Relaxed structures: Zn2SiO4

In Zn2SiO4, every Si atom was replaced by Ge or Sn. Each began in the structure of Zn2SiO4, and the atoms and the lattice relaxed within its symmetry.

Zn2SnO4 (I-42d), relaxed in PBEsol (VASP):
{"group": "I-42d", "cell": {"a": 7.284, "c": 6.58}, "sites": [["O", "16e", 0.0082, 0.7489, 0.382], ["Sn", "4b", 0, 0, 0.5], ["Zn", "8d", 0.1315, 0.25, 0.125]]}

Zn2GeO4 (I-42d), held on the lattice of Zn2SiO4, relaxed in PBEsol (VASP):
{"group": "I-42d", "cell": {"a": 7.033, "c": 6.437}, "sites": [["Ge", "4b", 0, 0, 0.5], ["O", "16e", 0.0038, 0.7183, 0.8835], ["Zn", "8d", 0.1585, 0.25, 0.125]]}
